Relaxed structures: CaPb4S5

One point defect at a time was put into CaPb4S5: S vacancy (next to 1 Ca and 5 Pb); Pb vacancy; Pb interstitial. The perfect cell has 30 atoms. Its lattice was held, and the atoms relaxed.

CaPb4S5 (I4/m), relaxed in r2SCAN+rVV10 (our DFT code):
{"group": "I4/m", "cell": {"a": 9.326, "c": 5.895}, "sites": [["Ca", "2a", 0, 0, 0], ["Pb", "8h", 0.1014, 0.701, 0.5], ["S", "2b", 0, 0, 0.5], ["S", "8h", 0.099, 0.7114, 0]]}

A neutral S vacancy (next to 1 Ca and 5 Pb) in CaPb4S5 (I4/m), 30-atom cell, relaxed in r2SCAN (our DFT code):
29
Lattice="0 9.3766 0 9.3766 0 0 -4.6883 -4.6883 -8.8871" pbc="T T T"
Pb 3.719 1.917 -5.967
S 4.694 4.685 -5.959
Pb 1.825 5.704 -5.998
S -0.913 -2.695 -5.938
Pb 5.64 -1.881 -5.947
S 2.692 -0.955 -5.943
Ca -0.009 0.014 -5.903
S -2.715 0.927 -5.885
S 0.925 2.703 -5.927
Pb -1.883 3.721 -5.907
Pb 2.805 -0.967 -2.98
Ca 4.679 4.702 -2.984
S 1.974 5.616 -3.002
S 5.613 7.391 -2.96
S 0.006 -0.003 -2.928
Pb 6.513 1.015 -2.889
S 3.776 1.993 -2.949
Pb 0.951 2.807 -2.94
S 7.381 3.733 -2.945
Pb -0.969 6.605 -2.92
Pb 3.933 1.891 0
S 0.835 2.723 0
Pb 7.357 3.486 0
S 4.688 4.74 0
Pb 1.828 5.612 0
S 8.478 6.791 0
Pb 5.625 7.454 0
S 2.78 8.434 0
Ca 0.19 9.367 0

A neutral S vacancy (next to 1 Ca and 5 Pb) in CaPb4S5 (I4/m), 30-atom cell, relaxed in PBEsol (our DFT code):
29
Lattice="0 9.2678 0 9.2678 0 0 -4.6339 -4.6339 -8.7879" pbc="T T T"
S -0.907 -2.672 -5.87
Pb 5.565 -1.856 -5.875
S 2.671 -0.93 -5.881
Pb 3.692 1.872 -5.885
S 0.909 2.696 -5.862
S 4.629 4.633 -5.892
Pb 1.811 5.602 -5.945
Ca -0.009 0.015 -5.848
S -2.693 0.913 -5.814
Pb -1.863 3.692 -5.84
S 1.941 5.547 -2.974
Pb 2.771 -0.942 -2.948
S -0.005 -0.001 -2.896
S 3.726 1.962 -2.918
Pb 0.931 2.777 -2.913
S 7.305 3.704 -2.907
Ca 4.625 4.649 -2.94
Pb -0.942 6.506 -2.903
S 5.542 7.33 -2.925
Pb 6.445 0.969 -2.843
Pb 3.855 1.864 0
S 0.859 2.687 0
Pb 7.291 3.489 0
S 4.645 4.68 0
Pb 1.823 5.54 0
S 8.373 6.659 0
Pb 5.569 7.422 0
S 2.74 8.343 0
Ca 0.163 9.245 0

A neutral S vacancy (next to 1 Ca and 5 Pb) in CaPb4S5 (I4/m), 30-atom cell, relaxed in r2SCAN+rVV10 (our DFT code):
29
Lattice="0 9.3261 0 9.3261 0 0 -4.6631 -4.6631 -8.8421" pbc="T T T"
Pb 1.821 5.65 -5.987
S -0.911 -2.683 -5.907
Pb 5.605 -1.867 -5.911
S 2.68 -0.945 -5.914
Ca -0.01 0.015 -5.879
Pb 3.711 1.889 -5.928
S 0.918 2.698 -5.898
Pb -1.873 3.71 -5.877
S 4.662 4.661 -5.927
S -2.703 0.922 -5.85
Pb 2.79 -0.953 -2.965
Ca 4.654 4.678 -2.963
S 1.96 5.585 -2.992
S -0.001 -0.002 -2.916
Pb 6.484 0.987 -2.855
S 3.752 1.98 -2.935
Pb 0.942 2.796 -2.931
S 7.343 3.718 -2.928
Pb -0.952 6.552 -2.914
S 5.581 7.361 -2.944
Pb 3.894 1.876 0
S 0.854 2.705 0
Pb 7.328 3.483 0
S 4.67 4.718 0
Pb 1.828 5.579 0
S 8.426 6.727 0
Pb 5.603 7.454 0
S 2.753 8.395 0
Ca 0.162 9.314 0

A neutral S vacancy (next to 1 Ca and 5 Pb) in CaPb4S5 (I4/m), 30-atom cell, relaxed in LDA (CP2K):
29
Lattice="0 9.1372 0 9.1372 0 0 -4.5686 -4.5686 -8.6553" pbc="T T T"
Pb 1.784 5.514 -5.864
S -0.897 -2.65 -5.782
Pb 5.482 -1.827 -5.783
S 2.649 -0.918 -5.79
Ca -0.009 0.015 -5.763
Pb 3.642 1.839 -5.789
S 0.899 2.673 -5.774
Pb -1.838 3.643 -5.755
S 4.564 4.564 -5.798
S -2.668 0.9 -5.722
Pb 2.731 -0.925 -2.9
S -0.004 -0.005 -2.858
S 3.671 1.918 -2.873
Pb 0.914 2.742 -2.872
S 7.218 3.651 -2.866
Ca 4.56 4.584 -2.892
S 1.901 5.469 -2.934
Pb -0.926 6.408 -2.866
S 5.468 7.242 -2.881
Pb 6.352 0.945 -2.791
Pb 3.806 1.827 0
S 0.861 2.664 0
Pb 7.208 3.473 0
S 4.582 4.617 0
Pb 1.806 5.462 0
S 8.244 6.525 0
Pb 5.49 7.346 0
S 2.696 8.228 0
Ca 0.123 9.118 0

A neutral Pb vacancy in CaPb4S5 (I4/m), 30-atom cell, relaxed in r2SCAN (our DFT code):
29
Lattice="0 9.3766 0 9.3766 0 0 -4.6883 -4.6883 -8.8871" pbc="T T T"
Pb 5.708 -1.899 -5.989
Ca -0.014 -0.025 -5.958
Pb -1.862 3.781 -5.977
Pb 1.833 5.675 -5.994
S 2.716 -0.943 -5.926
S -2.732 0.909 -5.92
Pb 3.744 1.898 -5.915
S 0.907 2.724 -5.919
S 4.695 4.678 -5.912
S -0.933 -2.75 -5.837
S 0.007 -0.01 -2.976
S 3.755 1.938 -3.05
S 7.404 3.745 -2.961
S 1.957 5.597 -2.967
Pb -0.944 6.586 -2.972
S 5.595 7.413 -2.968
Pb 2.827 -0.907 -2.91
Pb 6.521 0.987 -2.893
Pb 1.019 2.789 -2.898
Ca 4.675 4.664 -2.929
Ca 0.044 0.012 0
S 6.749 0.966 0
S 0.776 2.774 0
Pb 7.475 3.674 0
S 4.684 4.835 0
Pb 1.919 5.621 0
S 8.484 6.658 0
Pb 5.618 7.472 0
S 2.71 8.332 0

A neutral Pb vacancy in CaPb4S5 (I4/m), 30-atom cell, relaxed in PBEsol (our DFT code):
29
Lattice="0 9.2678 0 9.2678 0 0 -4.6339 -4.6339 -8.7879" pbc="T T T"
Pb 5.624 -1.875 -5.919
S 2.7 -0.925 -5.853
Ca -0.012 -0.025 -5.894
S 0.896 2.703 -5.851
Pb -1.841 3.742 -5.911
Pb 1.813 5.595 -5.922
S -0.92 -2.723 -5.78
S -2.706 0.901 -5.847
Pb 3.707 1.869 -5.849
S 4.636 4.627 -5.84
S 3.714 1.911 -3.008
Pb 2.793 -0.892 -2.877
S 0.003 -0.007 -2.948
Pb 6.447 0.961 -2.866
Pb 0.99 2.759 -2.869
S 7.334 3.709 -2.935
Ca 4.622 4.609 -2.894
S 1.928 5.535 -2.941
Pb -0.927 6.503 -2.939
S 5.53 7.337 -2.937
Ca 0.043 0.012 0
S 6.66 0.937 0
S 0.777 2.745 0
Pb 7.38 3.651 0
S 4.635 4.768 0
Pb 1.891 5.541 0
S 8.385 6.564 0
Pb 5.554 7.405 0
S 2.689 8.245 0

A neutral Pb vacancy in CaPb4S5 (I4/m), 30-atom cell, relaxed in r2SCAN+rVV10 (our DFT code):
29
Lattice="0 9.3261 0 9.3261 0 0 -4.6631 -4.6631 -8.8421" pbc="T T T"
Pb 5.669 -1.886 -5.96
Pb -1.851 3.767 -5.951
Pb 1.821 5.636 -5.963
S 2.708 -0.935 -5.893
Ca -0.013 -0.027 -5.93
S -2.718 0.907 -5.886
Pb 3.729 1.881 -5.881
S 0.903 2.711 -5.888
S 4.667 4.654 -5.88
S -0.927 -2.737 -5.827
S 0.004 -0.009 -2.962
S 3.736 1.926 -3.016
S 1.945 5.57 -2.956
Pb -0.934 6.544 -2.961
S 5.566 7.374 -2.954
Pb 2.812 -0.896 -2.891
Pb 6.484 0.973 -2.879
Pb 1.006 2.777 -2.882
S 7.371 3.728 -2.949
Ca 4.65 4.637 -2.912
Ca 0.043 0.012 0
S 6.696 0.954 0
S 0.785 2.758 0
Pb 7.428 3.666 0
S 4.661 4.794 0
Pb 1.907 5.583 0
S 8.437 6.615 0
Pb 5.589 7.443 0
S 2.706 8.304 0

A neutral Pb vacancy in CaPb4S5 (I4/m), 30-atom cell, relaxed in LDA (CP2K):
29
Lattice="0 9.1372 0 9.1372 0 0 -4.5686 -4.5686 -8.6553" pbc="T T T"
Pb 5.534 -1.838 -5.822
S 2.675 -0.916 -5.766
Ca -0.012 -0.028 -5.805
S -2.682 0.887 -5.76
Pb 3.658 1.842 -5.755
S 0.881 2.673 -5.765
Pb -1.812 3.691 -5.816
Pb 1.788 5.51 -5.834
S -0.912 -2.701 -5.695
S 4.57 4.557 -5.749
S 3.656 1.868 -2.96
S 0.002 -0.011 -2.906
S 7.244 3.652 -2.889
S 1.886 5.456 -2.895
Pb -0.911 6.41 -2.9
S 5.45 7.242 -2.89
Pb 2.756 -0.878 -2.839
Pb 6.357 0.941 -2.821
Pb 0.965 2.731 -2.833
Ca 4.556 4.54 -2.85
Ca 0.041 0.015 0
S 6.551 0.937 0
S 0.774 2.719 0
Pb 7.299 3.6 0
S 4.566 4.702 0
Pb 1.859 5.481 0
S 8.271 6.464 0
Pb 5.476 7.287 0
S 2.669 8.133 0

A neutral Pb interstitial in CaPb4S5 (I4/m), 30-atom cell, relaxed in r2SCAN (our DFT code):
31
Lattice="0 9.3766 0 9.3766 0 0 -4.6883 -4.6883 -8.8871" pbc="T T T"
Ca 4.67 -4.619 -8.869
Pb -1.108 -2.692 -8.88
Pb 2.866 -0.988 -8.876
S -3.803 -1.964 -8.846
S -0.128 -0.174 -8.765
Pb -2.817 0.992 -8.833
S 4.022 2.13 -8.511
Pb 0.343 3.95 -7.951
S 2.69 -0.931 -6.05
S -2.643 0.973 -5.984
Pb 5.643 -1.78 -5.927
Ca -0.02 -0.009 -5.871
S 4.647 4.749 -5.851
Pb 3.759 1.907 -5.812
Pb -2.073 3.8 -5.79
Pb 1.902 5.801 -5.818
S -0.981 -2.646 -5.706
S 1.053 2.521 -5.676
S 5.364 7.571 -3.158
S 7.3 3.799 -3.087
Pb 2.74 -0.813 -2.99
Pb 6.539 0.983 -2.993
Ca 4.608 4.718 -2.993
S 1.91 5.678 -3.036
Pb -0.838 6.612 -3.004
S -0.136 0.043 -2.941
Pb 0.875 2.825 -2.926
S 3.662 2.072 -2.763
Pb 6.22 6.561 -0.734
S 6.816 1.117 -0.193
S 2.522 8.382 -0.246

A neutral Pb interstitial in CaPb4S5 (I4/m), 30-atom cell, relaxed in PBEsol (our DFT code):
31
Lattice="0 9.2678 0 9.2678 0 0 -4.6339 -4.6339 -8.7879" pbc="T T T"
Ca 4.603 -4.56 -8.771
Pb -1.092 -2.691 -8.773
S -3.765 -1.921 -8.756
Pb 2.829 -0.938 -8.78
Pb -2.761 0.956 -8.751
S -0.116 -0.184 -8.659
S 3.993 2.087 -8.463
Pb 0.337 3.909 -7.854
S 2.67 -0.89 -5.952
Pb 5.569 -1.769 -5.88
S -2.638 0.95 -5.899
Ca -0.028 -0.015 -5.796
S 4.589 4.695 -5.793
Pb 1.88 5.735 -5.759
S -0.968 -2.638 -5.684
Pb 3.723 1.887 -5.748
Pb -2.032 3.749 -5.732
S 1.018 2.5 -5.608
S 5.324 7.487 -3.132
Pb 2.694 -0.803 -2.964
Pb 6.45 0.973 -2.963
S 7.237 3.772 -3.017
Ca 4.56 4.657 -2.966
S 1.892 5.601 -2.974
Pb -0.845 6.535 -2.961
S -0.12 0.046 -2.906
Pb 0.854 2.803 -2.88
S 3.643 2.027 -2.766
Pb 6.137 6.489 -0.73
S 6.724 1.119 -0.171
S 2.48 8.294 -0.217

A neutral Pb interstitial in CaPb4S5 (I4/m), 30-atom cell, relaxed in r2SCAN+rVV10 (our DFT code):
31
Lattice="0 9.3261 0 9.3261 0 0 -4.6631 -4.6631 -8.8421" pbc="T T T"
Ca 4.638 -4.595 -8.822
Pb -1.094 -2.693 -8.82
S -3.782 -1.953 -8.801
Pb -2.796 0.973 -8.801
S -0.123 -0.174 -8.716
S 4.002 2.11 -8.466
Pb 0.34 3.921 -7.91
S 2.68 -0.921 -6.021
S -2.626 0.967 -5.957
Pb 5.608 -1.77 -5.904
Ca -0.016 -0.01 -5.838
Pb 3.751 1.889 -5.768
Pb -2.055 3.784 -5.774
S 4.62 4.725 -5.825
Pb 1.889 5.761 -5.798
S -0.974 -2.637 -5.681
S 1.052 2.51 -5.641
S 7.266 3.783 -3.07
S 5.335 7.537 -3.145
Pb 2.715 -0.798 -2.986
Pb 6.49 0.976 -2.985
Ca 4.585 4.697 -2.974
S 1.903 5.647 -3.016
Pb -0.837 6.573 -2.976
S -0.138 0.045 -2.922
Pb 0.86 2.818 -2.902
S 3.646 2.061 -2.744
Pb 6.186 6.528 -0.733
S 6.769 1.116 -0.191
S 2.503 8.336 -0.247
Pb 7.518 3.696 0.001

A neutral Pb interstitial in CaPb4S5 (I4/m), 30-atom cell, relaxed in LDA (CP2K):
31
Lattice="0 9.1372 0 9.1372 0 0 -4.5686 -4.5686 -8.6553" pbc="T T T"
Ca 4.54 -4.491 -8.632
Pb -1.074 -2.651 -8.635
S -3.712 -1.881 -8.614
Pb -2.732 0.933 -8.621
S -0.123 -0.177 -8.538
S 3.93 2.052 -8.295
Pb 0.332 3.848 -7.738
S 2.649 -0.899 -5.893
Pb 5.487 -1.741 -5.783
S -2.595 0.936 -5.835
Ca -0.018 -0.024 -5.709
Pb -2 3.705 -5.654
S 4.525 4.628 -5.703
Pb 1.844 5.641 -5.673
S -0.963 -2.619 -5.574
Pb 3.681 1.856 -5.646
S 1.035 2.46 -5.518
S 5.23 7.417 -3.072
S 7.155 3.722 -2.997
Pb 2.654 -0.789 -2.929
S -0.133 0.049 -2.857
Pb 6.362 0.965 -2.93
Ca 4.502 4.6 -2.895
S 1.852 5.523 -2.943
Pb -0.841 6.438 -2.905
Pb 0.847 2.766 -2.836
S 3.584 1.989 -2.693
Pb 6.055 6.425 -0.704
S 6.612 1.11 -0.204
S 2.459 8.154 -0.25
Pb 7.351 3.643 -0.001
